Relaxed structures: Ti3Cu2Al4

In Ti3Cu2Al4, every Ti atom was replaced by Nb, Ta or W. Each began in the structure of Ti3Cu2Al4, and the atoms and the lattice relaxed within its symmetry.

Ti3Cu2Al4 (C2/m), relaxed in PBEsol (VASP):
{"group": "C2/m", "cell": {"a": 9.293, "b": 4.237, "c": 7.876, "beta": 120.69}, "sites": [["Al", "4i", 0.0746, 0, 0.3999], ["Al", "4i", 0.211, 0.5, 0.0556], ["Cu", "4i", 0.1098, 0.5, 0.2792], ["Ti", "2a", 0, 0, 0], ["Ti", "4i", 0.16, 0.5, 0.6729]]}

Nb3Cu2Al4 (C2/m), unstable to distortion according to a learned potential, relaxed in PBEsol (VASP):
{"group": "C2/m", "cell": {"a": 9.382, "b": 4.224, "c": 7.895, "beta": 119.28}, "sites": [["Al", "4i", 0.0734, 0, 0.3979], ["Al", "4i", 0.2132, 0.5, 0.0574], ["Cu", "4i", 0.1196, 0.5, 0.2874], ["Nb", "2a", 0, 0, 0], ["Nb", "4i", 0.159, 0.5, 0.6714]]}

Ta3Cu2Al4 (C2/m), relaxed in PBEsol (VASP):
{"group": "C2/m", "cell": {"a": 9.353, "b": 4.24, "c": 7.914, "beta": 120.36}, "sites": [["Al", "4i", 0.0715, 0, 0.397], ["Al", "4i", 0.2135, 0.5, 0.057], ["Cu", "4i", 0.1151, 0.5, 0.2833], ["Ta", "2a", 0, 0, 0], ["Ta", "4i", 0.1612, 0.5, 0.6707]]}

W3Cu2Al4 (C2/m), relaxed in PBEsol (VASP):
{"group": "C2/m", "cell": {"a": 9.162, "b": 4.288, "c": 7.887, "beta": 124.58}, "sites": [["Al", "4i", 0.0712, 0, 0.3963], ["Al", "4i", 0.2107, 0.5, 0.0557], ["Cu", "4i", 0.1093, 0.5, 0.2796], ["W", "2a", 0, 0, 0], ["W", "4i", 0.1637, 0.5, 0.6708]]}

W3Cu2Al4 (C2/m), held on the lattice of Ti3Cu2Al4, relaxed in r2SCAN (VASP):
{"group": "C2/m", "cell": {"a": 9.327, "b": 4.248, "c": 7.9, "beta": 120.46}, "sites": [["Al", "4i", 0.0747, 0, 0.399], ["Al", "4i", 0.2116, 0.5, 0.0579], ["Cu", "4i", 0.1138, 0.5, 0.2842], ["W", "2a", 0, 0, 0], ["W", "4i", 0.1612, 0.5, 0.671]]}

W3Cu2Al4 (C2/m), held on the lattice of Ti3Cu2Al4, relaxed in PBEsol (VASP):
{"group": "C2/m", "cell": {"a": 9.293, "b": 4.237, "c": 7.876, "beta": 120.69}, "sites": [["Al", "4i", 0.0741, 0, 0.3985], ["Al", "4i", 0.2108, 0.5, 0.0571], ["Cu", "4i", 0.1121, 0.5, 0.2826], ["W", "2a", 0, 0, 0], ["W", "4i", 0.1617, 0.5, 0.6704]]}
